Relaxed structures from a DFT study of interstitial Mo in CdS (F-43m)

They can include metastable forms and reference structures, such as a clean host or a free molecule. Learned potentials proposed many of the starting structures, and made any amorphous part.

A periodic cell (Cd64MoS64, charge +1, atomic moments summing to 4 μB), relaxed in r2SCAN:
129
Lattice="-11.755 0 11.755 0 11.755 11.755 -11.755 11.755 0" pbc="T T T"
Cd -0.03 0.031 0.029
Cd -2.935 2.934 0.005
Cd -5.801 5.82 0.075
Cd -8.816 8.829 0.151
Cd -2.938 -0.001 2.937
Cd -5.869 2.937 2.942
Cd -0.01 2.929 2.929
Cd -2.939 5.872 2.937
Cd -8.805 5.873 2.962
Cd -11.763 8.825 2.96
Cd -5.868 8.82 2.962
Cd -8.824 11.772 2.963
S -4.407 4.408 4.409
S -7.342 7.349 4.414
S -10.283 10.285 4.413
S -13.225 13.219 4.407
Cd -5.836 0.042 5.84
Cd -0.089 5.805 5.787
Cd -2.943 2.933 5.869
Cd -8.806 2.964 5.872
Cd -11.749 5.886 5.884
Cd -5.873 5.882 5.879
Cd -14.67 8.826 5.868
Cd -8.814 8.819 5.885
Cd -2.957 8.822 5.873
Cd -11.755 11.754 5.877
Cd -5.881 11.759 5.884
Cd -8.828 14.671 5.864
S -7.342 4.415 7.35
S -4.407 7.351 7.348
S -13.219 10.286 7.35
S -7.345 10.287 7.35
S -10.287 13.22 7.348
S -10.282 7.349 7.351
S -16.159 13.227 7.355
S -13.234 16.154 7.354
Cd -8.813 0.136 8.821
Cd -11.762 2.964 8.827
Cd -5.866 2.962 8.812
Cd -14.67 5.872 8.828
Cd -8.814 5.887 8.819
Cd -2.958 5.873 8.811
Cd -17.469 8.833 8.818
Cd -11.748 8.82 8.819
Cd -5.881 8.82 8.817
Cd -0.153 8.828 8.818
Cd -14.666 11.775 8.81
Cd -8.816 11.752 8.817
Cd -2.964 11.776 8.827
Cd -11.767 14.673 8.808
Cd -5.87 14.676 8.826
Cd -8.831 17.465 8.81
S -10.283 4.415 10.29
S -13.219 7.35 10.291
S -7.345 7.35 10.288
S -16.124 10.321 10.313
S -10.284 10.287 10.289
S -4.41 10.286 10.287
S -13.223 13.23 10.298
S -7.346 13.22 10.288
S -19.078 13.254 10.31
S -10.308 16.13 10.309
S -16.161 16.166 10.293
S -13.25 19.085 10.306
Cd -8.821 2.962 11.767
Cd -11.753 5.883 11.759
Cd -5.88 5.885 11.753
Cd -14.668 8.82 11.768
Cd -8.815 8.82 11.752
Cd -2.958 8.825 11.767
Cd -17.62 11.775 11.77
Cd -11.748 11.759 11.754
Cd -5.877 11.755 11.756
Cd -14.691 14.704 11.762
Cd -8.805 14.675 11.768
Cd -11.758 17.637 11.763
S -13.224 4.407 13.223
S -16.149 7.364 13.239
S -10.286 7.352 13.226
S -13.221 10.301 13.23
S -7.346 10.287 13.224
S -22.034 13.223 13.223
S -16.156 13.236 13.235
S -10.291 13.232 13.228
S -4.406 13.221 13.225
S -19.095 16.165 13.227
S -13.222 16.17 13.229
S -7.35 16.158 13.232
S -16.161 19.096 13.227
S -13.222 22.033 13.224
S -19.079 10.318 13.259
S -10.301 19.085 13.255
Cd -8.824 5.871 14.673
Cd -11.758 8.824 14.679
Cd -5.864 8.826 14.672
Cd -14.691 11.767 14.7
Cd -8.804 11.777 14.671
Cd -17.628 14.705 14.7
Cd -11.756 14.704 14.697
Cd -14.694 17.634 14.699
S -13.24 7.367 16.147
S -10.302 10.323 16.137
S -19.081 19.084 16.134
S -16.162 10.299 16.166
S -19.094 13.228 16.164
S -13.225 13.237 16.166
S -7.35 13.23 16.164
S -22.036 16.151 16.151
S -16.165 16.172 16.171
S -10.287 16.167 16.167
S -13.222 19.097 16.166
S -16.16 22.033 16.163
Cd -8.809 8.831 17.474
Cd -11.761 11.778 17.632
Cd -14.695 14.705 17.633
Cd -17.632 17.639 17.637
S -22.128 19.112 19.019
S -13.254 10.321 19.086
S -16.164 13.231 19.097
S -10.3 13.256 19.089
S -19.087 16.131 19.083
S -13.221 16.167 19.1
S -16.13 19.085 19.086
S -19.099 22.059 19.113
Mo -20.561 20.347 20.531
S -13.222 13.226 22.037
S -16.156 16.156 22.035
S -22.026 22.043 22.031
S -19.032 19.123 22.112

A periodic cell (Cd64MoS64, charge +3, atomic moments summing to 2.6 μB), relaxed in r2SCAN:
129
Lattice="-11.755 0 11.755 0 11.755 11.755 -11.755 11.755 0" pbc="T T T"
Cd -5.812 5.807 0.064
Cd -8.879 8.865 0.065
Cd -5.814 2.998 2.874
Cd -8.807 5.876 2.947
Cd -11.69 8.864 2.875
Cd -5.874 8.814 2.954
Cd -14.681 11.761 2.962
S -4.395 4.387 4.437
S -7.346 7.339 4.409
S -10.301 10.287 4.435
S -13.222 13.223 4.402
Cd -8.88 2.997 5.935
Cd -11.69 5.805 5.938
Cd -5.874 5.888 5.88
Cd -8.802 8.813 5.88
Cd -2.945 8.818 5.886
Cd -5.871 11.742 5.885
Cd -11.78 11.765 5.86
Cd -14.678 14.665 5.868
S -4.406 7.338 7.348
S -13.513 10.283 7.339
S -7.348 10.277 7.347
S -16.157 12.935 7.349
S -10.301 13.19 7.337
S -13.247 16.141 7.341
S -7.318 4.386 7.357
S -10.304 7.37 7.357
Mo -16.15 10.29 7.35
Cd -14.693 5.907 8.817
Cd -8.81 5.883 8.822
Cd -2.939 5.887 8.815
Cd -11.796 8.806 8.817
Cd -5.87 8.818 8.809
Cd -0.014 8.813 8.815
Cd -8.805 11.745 8.813
Cd -2.945 11.742 8.809
Cd -20.546 11.76 8.826
Cd -17.642 14.665 8.829
Cd -5.876 14.671 8.813
Cd -11.684 14.756 8.763
Cd -8.876 17.565 8.763
Cd -14.415 12.03 9.084
S -16.162 10.287 9.999
S -10.287 4.404 10.274
S -13.228 7.34 10.282
S -7.34 7.344 10.279
S -10.305 10.264 10.253
S -4.407 10.277 10.286
S -19.104 13.221 10.286
S -7.348 13.214 10.285
S -16.169 16.14 10.26
S -10.278 16.156 10.305
S -13.221 19.093 10.288
S -13.042 13.389 10.467
Cd -5.883 5.882 11.749
Cd -14.69 8.809 11.716
Cd -8.809 8.803 11.744
Cd -2.94 8.813 11.739
Cd -5.875 11.746 11.739
Cd -17.643 11.763 11.727
Cd -8.832 2.954 11.771
Cd -11.742 5.863 11.766
Cd -11.685 11.684 11.824
Cd -8.805 14.679 11.752
Cd -14.75 14.752 11.823
Cd -11.761 17.632 11.751
S -13.234 4.404 13.222
S -16.15 7.372 13.207
S -10.285 7.352 13.224
S -19.072 10.288 13.208
S -13.253 10.265 13.208
S -7.317 10.266 13.239
S -22.039 13.209 13.224
S -16.173 13.188 13.211
S -10.282 13.228 13.227
S -4.396 13.189 13.236
S -19.09 16.159 13.226
S -13.207 16.153 13.228
S -7.356 16.156 13.224
S -16.171 19.123 13.242
S -10.283 19.078 13.226
S -13.25 22.041 13.24
Cd -8.878 11.686 14.631
Cd -14.752 17.559 14.629
Cd -11.736 2.957 14.675
Cd -14.684 5.884 14.7
Cd -8.828 5.864 14.68
Cd -11.762 8.803 14.703
Cd -14.696 11.745 14.708
Cd -20.563 11.758 14.7
Cd -17.642 14.682 14.703
Cd -11.76 14.677 14.703
Cd -17.636 20.563 14.725
S -7.516 13.387 15.99
S -13.053 18.919 15.994
S -10.286 16.154 16.15
S -13.228 7.345 16.171
S -16.162 10.277 16.164
S -10.268 10.266 16.194
S -19.096 13.211 16.17
S -13.224 13.214 16.163
S -22.037 16.16 16.174
S -16.174 16.171 16.194
S -19.098 19.1 16.165
S -16.156 22.04 16.444
Cd -6.143 12.021 17.369
Cd -14.437 20.294 17.353
Cd -11.757 5.883 17.627
Cd -11.769 11.745 17.635
Cd -20.563 14.684 17.625
Cd -14.697 14.671 17.634
Cd -17.64 17.66 17.628
Cd -20.535 20.564 17.632
S -13.222 10.277 19.103
S -16.163 13.216 19.102
S -10.271 13.19 19.112
S -19.072 16.172 19.093
S -13.256 16.171 19.112
S -22.019 19.124 19.095
S -16.162 19.379 19.102
S -18.822 22.041 19.107
Cd -11.764 14.683 20.579
Cd -17.904 20.309 20.835
S -13.228 13.21 22.035
S -16.152 16.17 22.009
S -22.023 22.041 22.014
S -19.262 18.925 22.211
Cd -11.76 11.758 23.503
Cd -14.683 14.683 23.499

A periodic cell (Cd27MoS27, charge +3, atomic moments summing to 2.5 μB), relaxed in r2SCAN:
55
Lattice="-8.8163 0 8.8163 0 8.8163 8.8163 -8.8163 8.8163 0" pbc="T T T"
Cd -8.838 5.877 2.99
Cd -11.762 8.808 2.988
S -7.382 7.401 4.389
S -10.26 10.273 4.402
S -4.359 4.506 4.459
Mo -2.928 5.838 5.896
Cd -11.755 5.878 5.891
Cd -6.162 5.899 5.891
Cd -14.665 8.802 5.885
Cd -8.845 8.815 5.91
Cd -11.763 11.531 5.889
Cd -5.853 11.764 5.916
S -4.317 7.204 7.288
S -10.327 13.31 7.339
S -7.369 4.361 7.39
S -10.293 7.341 7.356
S -13.255 10.271 7.388
S -7.368 10.296 7.357
Cd -14.674 5.871 8.809
Cd -8.851 5.871 8.789
Cd -11.748 8.811 8.797
Cd -17.609 8.849 8.859
Cd -8.765 11.745 8.911
Cd -14.706 11.751 8.85
Cd -6.043 8.967 8.996
Cd -11.767 14.729 9.144
S -10.26 4.359 10.267
S -7.351 7.277 10.31
S -13.278 7.406 10.259
S -16.164 10.301 10.307
S -10.313 10.285 10.295
S -4.382 10.285 10.315
S -13.25 13.171 10.343
S -7.344 13.267 10.312
S -10.235 16.213 10.348
Cd -11.752 5.916 11.456
Cd -8.679 8.954 11.628
Cd -5.954 11.713 11.693
Cd -14.717 8.853 11.756
Cd -17.625 11.754 11.757
Cd -11.743 11.764 11.81
Cd -14.664 14.678 11.816
S -13.253 10.289 13.224
S -16.138 13.169 13.224
S -13.218 16.154 13.246
S -10.37 7.214 13.311
S -7.335 10.284 13.264
S -10.285 13.218 13.251
Cd -11.754 9.037 14.714
Cd -8.842 11.766 14.707
Cd -17.344 14.729 14.7
S -10.257 10.284 16.211
S -13.221 13.223 16.176
S -16.128 16.211 16.226
Cd -11.767 11.768 17.614

A periodic cell (Cd27MoS27, charge +3, atomic moments summing to 2.6 μB), relaxed in r2SCAN:
55
Lattice="-8.8163 0 8.8163 0 8.8163 8.8163 -8.8163 8.8163 0" pbc="T T T"
Cd -3 5.842 2.968
Cd -5.929 8.821 2.952
Cd -8.831 11.726 2.951
S -4.459 4.379 4.425
S -7.38 7.303 4.405
S -10.347 10.274 4.408
Cd -8.868 8.791 5.779
Cd -3.001 2.933 5.88
Cd -5.92 5.846 5.88
Cd -2.981 8.824 5.897
Cd -8.852 14.694 5.917
Cd -11.565 6.101 6.126
Cd -6.149 11.481 6.153
S -7.38 4.355 7.345
S -4.437 7.301 7.344
S -13.291 10.276 7.346
S -10.35 13.21 7.351
S -10.195 7.452 7.506
S -7.53 10.108 7.495
Cd -8.875 5.725 8.823
Cd -11.924 8.792 8.828
Cd -5.814 8.791 8.827
Cd -0.047 8.811 8.834
Cd -2.987 11.732 8.807
Cd -8.866 11.829 8.827
Cd -5.947 14.689 8.822
Cd -14.748 11.732 8.863
Cd -11.788 14.692 8.851
S -7.553 7.457 10.14
S -10.214 10.119 10.164
S -10.348 4.353 10.322
S -13.291 7.3 10.321
S -16.201 10.264 10.312
S -4.447 10.272 10.315
S -7.388 13.208 10.313
S -10.334 16.14 10.301
S -13.269 13.204 10.569
Cd -6.184 6.116 11.528
Cd -11.554 11.507 11.537
Cd -2.969 8.788 11.749
Cd -5.92 11.751 11.784
Cd -8.881 14.692 11.752
Cd -8.874 8.799 11.87
S -13.277 10.517 13.234
Mo -13.296 13.221 13.232
S -10.586 13.212 13.226
S -13.277 15.874 13.237
S -10.348 7.303 13.257
S -7.389 10.27 13.251
S -15.935 13.194 13.257
Cd -5.948 8.784 14.724
Cd -8.9 11.734 14.708
S -13.288 13.21 15.92
S -10.341 10.267 16.176
S -16.211 16.138 16.183

A periodic cell (Cd27MoS27, charge +4, net moment 2 μB), relaxed in HSE06:
55
Lattice="-8.8163 0 8.8163 0 8.8163 8.8163 -8.8163 8.8163 0" pbc="T T T"
Cd -0.157 0.154 0.153
Cd -2.783 2.776 0.153
Cd -5.887 5.895 0.341
Cd -2.772 0.164 2.775
Cd -0.164 2.768 2.778
Cd -5.873 2.974 2.97
Cd -8.786 5.876 2.975
Cd -2.973 5.866 2.975
Cd -5.883 8.781 2.979
S -4.412 4.401 4.417
S -7.342 7.328 4.417
S -10.281 10.274 4.458
Cd -5.879 0.352 5.88
Cd -8.788 2.975 5.879
Cd -2.969 2.975 5.88
Cd -11.427 5.893 5.877
Cd -5.878 5.874 5.879
Cd -0.339 5.896 5.887
Cd -8.779 8.778 5.879
Cd -2.98 8.782 5.879
Cd -5.883 11.434 5.88
S -7.341 4.401 7.343
S -4.413 7.329 7.343
S -10.252 7.382 7.4
S -7.385 10.248 7.39
S -13.178 10.312 7.399
S -10.311 13.18 7.39
Cd -5.881 2.976 8.79
Cd -8.781 5.865 8.784
Cd -2.975 5.877 8.788
Cd -11.731 8.841 8.843
Cd -5.873 8.778 8.781
Cd -8.832 11.738 8.834
S -10.286 4.439 10.286
S -13.176 7.384 10.324
S -7.395 7.384 10.254
S -16.12 10.272 10.29
S -10.288 10.292 10.288
S -4.451 10.275 10.283
S -13.192 13.183 10.267
S -7.385 13.178 10.316
S -10.284 16.113 10.287
Cd -5.878 5.893 11.433
Cd -8.843 8.844 11.728
Cd -11.742 11.74 11.74
S -10.32 7.386 13.177
S -13.19 10.253 13.19
S -7.394 10.311 13.178
S -10.264 13.181 13.191
S -16.026 13.365 13.374
S -13.358 16.033 13.364
Mo -14.699 14.708 14.706
S -13.368 13.364 16.03
S -16.038 16.039 16.044
S -10.289 10.275 16.118

A periodic cell (Cd27MoS27, charge +3, net moment 3 μB), relaxed in HSE06:
55
Lattice="-8.8163 0 8.8163 0 8.8163 8.8163 -8.8163 8.8163 0" pbc="T T T"
Cd -2.89 0.066 2.926
Cd -5.807 2.938 2.932
Cd -8.656 5.854 2.925
S -4.357 4.385 4.387
S -7.281 7.333 4.405
S -10.224 10.271 4.401
Cd -2.901 2.945 5.831
Cd -5.801 5.848 5.84
Cd -8.757 8.809 5.874
Cd -11.705 5.853 5.967
Mo -7.277 1.464 7.341
S -7.289 4.108 7.338
S -10.227 7.33 7.347
S -4.361 7.328 7.323
S -13.462 10.259 7.317
S -7.295 10.257 7.332
S -10.225 13.187 7.316
Cd -2.883 5.859 8.712
Cd -11.692 2.94 8.821
Cd -14.639 5.882 8.806
Cd -8.792 5.851 8.829
Cd -11.739 8.781 8.807
Cd -5.835 8.808 8.789
Cd -8.76 11.721 8.788
Cd -14.395 11.985 9.037
Cd -9.011 17.39 9.028
S -16.117 10.267 9.994
S -10.239 4.385 10.271
S -13.183 7.324 10.262
S -7.305 7.329 10.262
S -10.228 10.232 10.256
S -4.364 10.269 10.262
S -7.282 13.183 10.255
S -13.032 13.321 10.418
S -10.344 16.009 10.398
Cd -8.79 2.944 11.723
Cd -11.706 5.874 11.738
Cd -5.93 5.853 11.743
Cd -14.635 8.787 11.709
Cd -11.697 11.615 11.747
Cd -8.776 8.786 11.76
S -10.363 13.321 13.079
S -13.049 16 13.09
S -10.23 7.329 13.213
S -13.185 10.236 13.22
S -16.129 13.183 13.222
S -7.285 10.264 13.48
Cd -14.428 17.365 14.426
Cd -9 11.971 14.451
Cd -11.677 8.789 14.671
Cd -14.652 11.724 14.687
Cd -17.596 14.697 14.666
S -9.974 10.267 16.159
S -13.187 13.186 16.165
S -16.113 16.404 16.15

A periodic cell (Cd27MoS27, charge +2, net moment 4 μB), relaxed in HSE06:
55
Lattice="-8.8163 0 8.8163 0 8.8163 8.8163 -8.8163 8.8163 0" pbc="T T T"
Cd -2.876 0.253 2.875
Cd -5.901 3.008 2.919
Cd -2.912 5.818 2.918
Cd -5.924 8.614 2.896
S -4.408 4.403 4.411
S -7.414 7.223 4.416
S -10.203 10.405 4.424
Cd -8.831 8.8 5.788
Cd -5.945 0.253 5.941
Cd -2.916 3.007 5.9
Cd -5.903 5.818 5.903
Cd -11.72 6.325 5.916
Cd -2.89 8.614 5.928
Cd -5.978 11.322 5.984
S -7.375 4.343 7.376
S -4.412 7.222 7.417
S -10.212 7.421 7.425
S -7.44 10.136 7.447
S -13.211 10.406 7.429
S -10.251 13.266 7.382
Cd -8.816 0.01 8.819
Cd -8.818 5.816 8.816
Cd -11.851 8.801 8.804
Cd -5.782 8.799 8.832
Cd -8.816 11.793 8.818
Cd -11.726 14.665 8.935
Cd -14.711 11.804 8.952
S -13.217 7.223 10.224
S -7.422 7.422 10.211
S -10.19 10.137 10.193
S -4.422 10.408 10.206
S -10.255 4.343 10.262
S -16.126 10.22 10.323
S -7.38 13.268 10.256
S -10.321 16.226 10.322
S -13.203 13.211 10.618
Cd -5.921 6.31 11.714
Cd -11.655 11.323 11.653
Cd -17.495 11.803 11.741
Cd -8.936 14.667 11.727
Cd -8.802 8.801 11.85
S -10.214 7.223 13.224
S -13.222 10.047 13.23
S -7.43 10.408 13.213
S -15.831 13.211 13.25
Mo -13.223 13.164 13.229
S -10.617 13.216 13.208
S -13.23 16.476 13.221
Cd -8.957 11.807 14.71
Cd -17.512 14.666 14.727
S -13.242 13.215 15.837
S -10.319 10.222 16.133
S -16.126 16.226 16.133
Cd -11.739 11.807 17.498
Cd -14.722 14.666 17.519

A periodic cell (Cd27MoS27, charge +1, net moment 5 μB), relaxed in HSE06:
55
Lattice="-8.8163 0 8.8163 0 8.8163 8.8163 -8.8163 8.8163 0" pbc="T T T"
Cd -2.874 2.886 0.035
Cd -5.865 5.883 0.126
Cd -2.898 0.01 2.896
Cd -5.85 2.937 2.94
Cd -0.055 2.869 2.865
Cd -8.794 5.872 2.935
Cd -2.936 5.87 2.938
Cd -5.883 8.799 2.933
S -4.391 4.394 4.404
S -7.334 7.326 4.404
S -10.279 10.26 4.404
Cd -5.861 0.108 5.874
Cd -8.794 2.935 5.881
Cd -2.933 2.934 5.863
Cd -11.591 5.888 5.869
Cd -5.867 5.864 5.871
Cd -0.133 5.881 5.867
Cd -8.797 8.802 5.857
Cd -2.943 8.804 5.877
Cd -5.885 11.584 5.858
S -7.333 4.393 7.346
S -4.399 7.327 7.338
S -10.245 7.362 7.365
S -7.353 10.248 7.358
S -13.195 10.286 7.358
S -10.288 13.193 7.352
Cd -5.877 2.93 8.805
Cd -8.791 5.87 8.807
Cd -2.934 5.871 8.797
Cd -11.729 8.828 8.822
Cd -5.849 8.808 8.799
Cd -0.018 8.813 8.82
Cd -8.802 11.756 8.813
S -10.277 4.408 10.274
S -13.193 7.36 10.299
S -7.348 7.367 10.257
S -16.156 10.255 10.267
S -10.269 10.288 10.286
S -4.393 10.268 10.28
S -13.197 13.192 10.258
S -7.339 13.195 10.298
S -10.273 16.131 10.277
Cd -5.857 5.885 11.594
Cd -8.807 8.829 11.746
Cd -11.744 11.755 11.754
S -16.225 13.232 13.145
S -10.298 7.364 13.197
S -13.203 10.248 13.197
S -7.34 10.29 13.208
S -10.25 13.196 13.207
S -13.212 16.158 13.228
Mo -14.669 14.473 14.643
S -10.271 10.262 16.148
S -16.136 16.143 16.14
S -13.158 13.239 16.208

A periodic cell (Cd27MoS27, net moment 4 μB), relaxed in HSE06:
55
Lattice="-8.8163 0 8.8163 0 8.8163 8.8163 -8.8163 8.8163 0" pbc="T T T"
Cd -5.897 5.94 0.141
Cd -2.911 0.02 2.911
Cd -5.857 2.931 2.941
Cd -5.896 8.787 2.926
S -4.388 4.398 4.397
S -7.346 7.297 4.385
S -10.263 10.278 4.399
Cd -11.576 5.932 5.837
Cd -8.811 8.777 5.833
Cd -5.864 0.006 5.869
Cd -8.789 2.927 5.872
Cd -2.936 2.928 5.863
Cd -5.864 5.869 5.868
Cd -0.139 5.938 5.901
Cd -2.926 8.792 5.896
Cd -5.895 11.438 5.882
S -7.335 4.397 7.341
S -4.38 7.3 7.349
S -13.21 10.265 7.336
S -10.282 13.183 7.349
S -10.232 7.382 7.365
S -7.399 10.122 7.399
Cd -8.828 0.025 8.825
Cd -11.726 2.937 8.821
Cd -5.87 2.924 8.792
Cd -8.803 5.879 8.814
Cd -11.73 8.831 8.82
Cd -5.827 8.785 8.812
Cd -8.776 11.729 8.781
Cd -11.729 14.664 8.812
S -7.352 7.387 10.239
S -10.272 4.41 10.278
S -13.189 7.386 10.317
S -16.152 10.281 10.286
S -10.275 10.306 10.282
S -4.391 10.285 10.266
S -13.194 13.18 10.257
S -7.342 13.184 10.288
S -10.274 16.142 10.277
Cd -5.829 5.93 11.579
Cd -8.823 2.926 11.727
Cd -11.736 5.884 11.744
Cd -8.813 8.831 11.735
Cd -8.812 14.663 11.73
Cd -11.778 11.728 11.781
S -16.377 13.545 12.983
S -10.31 7.39 13.197
S -13.172 10.145 13.171
S -7.327 10.267 13.217
S -10.254 13.182 13.2
S -13.199 16.15 13.206
Mo -14.671 14.074 14.661
S -10.284 10.286 16.155
S -16.164 16.161 16.169
S -12.994 13.54 16.368

A periodic cell (Cd27MoS27, charge +6), relaxed in HSE06:
55
Lattice="-8.8163 0 8.8163 0 8.8163 8.8163 -8.8163 8.8163 0" pbc="T T T"
Cd -0.207 0.198 0.202
Cd -2.726 2.715 0.204
Cd -5.892 5.907 0.517
Cd -2.727 0.206 2.729
Cd -0.213 2.714 2.725
Cd -5.854 2.979 2.972
Cd -2.976 5.845 2.976
Cd -8.781 5.892 2.981
Cd -5.899 8.777 2.985
S -4.414 4.404 4.421
S -7.34 7.327 4.422
S -10.281 10.272 4.463
Cd -5.878 0.53 5.879
Cd -8.781 2.98 5.893
Cd -2.971 2.978 5.863
Cd -11.244 5.905 5.872
Cd -5.878 5.875 5.878
Cd -0.521 5.906 5.892
Cd -8.775 8.776 5.864
Cd -2.986 8.776 5.892
Cd -5.886 11.252 5.88
S -7.338 4.405 7.339
S -4.416 7.326 7.34
S -10.24 7.41 7.427
S -7.41 10.238 7.416
S -13.155 10.323 7.421
S -10.321 13.16 7.413
Cd -5.898 2.981 8.785
Cd -8.777 5.848 8.779
Cd -2.982 5.891 8.784
Cd -5.858 8.773 8.776
Cd -8.843 11.732 8.847
Cd -11.723 8.854 8.856
S -7.421 7.41 10.241
S -10.286 4.443 10.283
S -13.152 7.41 10.339
S -16.112 10.268 10.287
S -10.289 10.297 10.29
S -4.457 10.272 10.282
S -13.172 13.163 10.26
S -7.405 13.159 10.326
S -10.284 16.103 10.287
Cd -5.876 5.902 11.257
Cd -8.853 8.856 11.719
Cd -11.734 11.734 11.732
S -10.334 7.41 13.149
S -13.168 10.244 13.167
S -7.415 10.324 13.152
S -10.255 13.161 13.17
S -15.965 13.422 13.438
S -13.42 15.966 13.43
Mo -14.697 14.692 14.705
S -13.431 13.423 15.969
S -15.974 15.969 15.978
S -10.285 10.269 16.106

A periodic cell (Cd27MoS27, charge +5, net moment 1 μB), relaxed in HSE06:
55
Lattice="-8.8163 0 8.8163 0 8.8163 8.8163 -8.8163 8.8163 0" pbc="T T T"
Cd -0.19 0.181 0.188
Cd -2.74 2.729 0.195
Cd -5.89 5.902 0.403
Cd -2.746 0.185 2.75
Cd -0.2 2.727 2.745
Cd -5.863 2.98 2.974
Cd -8.779 5.879 2.977
Cd -2.979 5.858 2.975
Cd -5.891 8.773 2.987
S -4.41 4.402 4.423
S -7.343 7.324 4.423
S -10.283 10.268 4.466
Cd -5.88 0.428 5.88
Cd -8.785 2.977 5.883
Cd -2.971 2.975 5.877
Cd -11.331 5.905 5.871
Cd -5.878 5.872 5.88
Cd -0.434 5.904 5.888
Cd -8.773 8.777 5.878
Cd -2.986 8.78 5.882
Cd -5.884 11.363 5.879
S -7.344 4.403 7.339
S -4.411 7.325 7.339
S -10.25 7.397 7.417
S -7.39 10.245 7.401
S -13.172 10.318 7.41
S -10.309 13.17 7.401
Cd -5.891 2.981 8.786
Cd -8.777 5.858 8.783
Cd -2.981 5.879 8.786
Cd -5.865 8.772 8.774
Cd -8.83 11.734 8.845
Cd -11.734 8.85 8.855
S -7.404 7.396 10.246
S -10.285 4.441 10.288
S -13.169 7.394 10.332
S -16.114 10.268 10.291
S -10.289 10.296 10.288
S -4.456 10.27 10.285
S -13.188 13.175 10.262
S -7.387 13.171 10.32
S -10.284 16.103 10.289
Cd -5.876 5.901 11.364
Cd -8.841 8.853 11.718
Cd -11.745 11.736 11.731
S -10.323 7.401 13.159
S -13.184 10.249 13.179
S -7.401 10.32 13.165
S -10.266 13.171 13.179
S -15.991 13.403 13.407
S -13.388 16.002 13.399
Mo -14.698 14.705 14.701
S -13.405 13.404 15.991
S -16.006 16.005 16.002
S -10.286 10.269 16.11

A periodic cell (Cd27MoS27, charge +4, net moment 2 μB), relaxed in DD-RSH-CAM:
55
Lattice="-8.8163 0 8.8163 0 8.8163 8.8163 -8.8163 8.8163 0" pbc="T T T"
Cd -0.148 0.145 0.145
Cd -2.793 2.786 0.143
Cd -5.886 5.894 0.345
Cd -2.781 0.155 2.784
Cd -0.154 2.779 2.788
Cd -5.873 2.972 2.969
Cd -8.787 5.875 2.974
Cd -2.971 5.865 2.973
Cd -5.883 8.782 2.978
S -4.412 4.401 4.417
S -7.342 7.329 4.417
S -10.281 10.274 4.456
Cd -5.878 0.356 5.88
Cd -8.789 2.973 5.879
Cd -2.967 2.973 5.88
Cd -11.422 5.892 5.878
Cd -5.878 5.874 5.879
Cd -0.344 5.895 5.887
Cd -8.78 8.779 5.879
Cd -2.979 8.783 5.88
Cd -5.883 11.43 5.88
S -7.342 4.401 7.343
S -4.412 7.329 7.343
S -10.251 7.383 7.401
S -7.385 10.247 7.391
S -13.177 10.313 7.4
S -10.312 13.18 7.391
Cd -5.882 2.974 8.792
Cd -8.783 5.864 8.785
Cd -2.974 5.876 8.79
Cd -11.73 8.841 8.844
Cd -5.873 8.779 8.782
Cd -8.833 11.737 8.834
S -10.287 4.436 10.286
S -13.175 7.386 10.325
S -7.396 7.385 10.253
S -16.122 10.273 10.29
S -10.288 10.292 10.288
S -4.449 10.276 10.283
S -13.191 13.182 10.267
S -7.386 13.177 10.317
S -10.284 16.115 10.287
Cd -5.879 5.893 11.429
Cd -8.843 8.844 11.727
Cd -11.742 11.739 11.739
S -10.321 7.388 13.175
S -13.189 10.253 13.189
S -7.395 10.313 13.177
S -10.264 13.18 13.19
S -16.024 13.369 13.377
S -13.362 16.03 13.368
Mo -14.699 14.708 14.705
S -13.371 13.368 16.028
S -16.034 16.036 16.04
S -10.289 10.276 16.119

A periodic cell (Cd27MoS27, charge +3, net moment 3 μB), relaxed in DD-RSH-CAM:
55
Lattice="-8.8163 0 8.8163 0 8.8163 8.8163 -8.8163 8.8163 0" pbc="T T T"
Cd -2.89 0.066 2.926
Cd -5.81 2.933 2.937
Cd -8.656 5.853 2.926
S -4.359 4.385 4.388
S -7.278 7.334 4.406
S -10.224 10.274 4.401
Cd -2.906 2.94 5.836
Cd -5.805 5.843 5.845
Cd -8.758 8.808 5.873
Cd -11.704 5.853 5.967
Mo -7.279 1.464 7.34
S -7.289 4.096 7.338
S -10.227 7.331 7.35
S -4.361 7.329 7.32
S -13.475 10.259 7.318
S -7.295 10.258 7.332
S -10.226 13.187 7.313
Cd -2.883 5.859 8.712
Cd -11.687 2.936 8.817
Cd -8.788 5.846 8.824
Cd -14.643 5.886 8.802
Cd -11.743 8.784 8.803
Cd -5.835 8.807 8.789
Cd -8.761 11.72 8.789
Cd -14.388 11.991 9.043
Cd -9.017 17.383 9.035
S -16.115 10.267 9.981
S -10.238 4.385 10.27
S -13.184 7.326 10.26
S -7.308 7.329 10.262
S -10.228 10.229 10.255
S -4.364 10.272 10.262
S -7.279 13.183 10.255
S -13.023 13.33 10.427
S -10.353 16.001 10.407
Cd -8.786 2.939 11.718
Cd -11.706 5.874 11.738
Cd -5.929 5.853 11.743
Cd -14.638 8.79 11.705
Cd -11.697 11.615 11.747
Cd -8.772 8.789 11.764
S -10.372 13.331 13.07
S -13.04 15.991 13.082
S -10.228 7.331 13.215
S -13.185 10.233 13.22
S -16.132 13.183 13.222
S -7.286 10.264 13.493
Cd -9.006 11.979 14.444
Cd -14.42 17.359 14.42
Cd -11.673 8.792 14.675
Cd -14.651 11.724 14.686
Cd -17.592 14.701 14.67
S -16.113 16.42 16.15
S -9.959 10.267 16.157
S -13.187 13.186 16.167
